Relaxed structures: WMoSe2Te2

In WMoSe2Te2, one Se atom in 8 was replaced by P, As or Sb. All runs used one cell of 24 atoms, in which the atoms and the lattice relaxed.

P substituting for Se in WMoSe2Te2 (P-6m2), 1 in 8, relaxed in rev-vdW-DF2 (VASP):
{"group": "P3m1", "cell": {"a": 6.846, "c": 13.306}, "sites": [["Mo", "1c", "2/3", "1/3", 0.5056], ["Mo", "3d", 0.1645, 0.329, 0.5048], ["P", "1a", 0, 0, 0.6149], ["Se", "1a", 0, 0, 0.3792], ["Se", "3d", 0.0011, 0.5005, 0.6265], ["Se", "3d", 0.5011, 0.0022, 0.3821], ["Te", "1c", "2/3", "1/3", 0.1364], ["Te", "1c", "2/3", "1/3", 0.8573], ["Te", "3d", 0.1657, 0.3315, 0.8559], ["Te", "3d", 0.1668, 0.3337, 0.1376], ["W", "1a", 0, 0, 0.997], ["W", "3d", 0.0019, 0.5009, 0.9963]]}

As substituting for Se in WMoSe2Te2 (P-6m2), 1 in 8, relaxed in rev-vdW-DF2 (VASP):
{"group": "P3m1", "cell": {"a": 6.862, "c": 13.286}, "sites": [["As", "1a", 0, 0, 0.625], ["Mo", "1c", "2/3", "1/3", 0.5043], ["Mo", "3d", 0.1668, 0.3335, 0.5033], ["Se", "1a", 0, 0, 0.3808], ["Se", "3d", 0.001, 0.5005, 0.6251], ["Se", "3d", 0.5012, 0.0024, 0.3804], ["Te", "1c", "2/3", "1/3", 0.1368], ["Te", "1c", "2/3", "1/3", 0.8574], ["Te", "3d", 0.1659, 0.3319, 0.8565], ["Te", "3d", 0.1667, 0.3335, 0.1377], ["W", "1a", 0, 0, 0.997], ["W", "3d", 0.0013, 0.5007, 0.9966]]}

Sb substituting for Se in WMoSe2Te2 (P-6m2), 1 in 8, relaxed in rev-vdW-DF2 (VASP):
{"group": "P3m1", "cell": {"a": 6.893, "c": 13.314}, "sites": [["Mo", "1c", "2/3", "1/3", 0.501], ["Mo", "3d", 0.1702, 0.3403, 0.4991], ["Sb", "1a", 0, 0, 0.6376], ["Se", "1a", 0, 0, 0.3816], ["Se", "3d", 0.0012, 0.5006, 0.6217], ["Se", "3d", 0.5016, 0.0033, 0.3769], ["Te", "1c", "2/3", "1/3", 0.1383], ["Te", "1c", "2/3", "1/3", 0.8592], ["Te", "3d", 0.1663, 0.3327, 0.8596], ["Te", "3d", 0.1666, 0.3332, 0.1386], ["W", "1a", 0, 0, 0.9986], ["W", "3d", 0, 0.5, 0.9986]]}
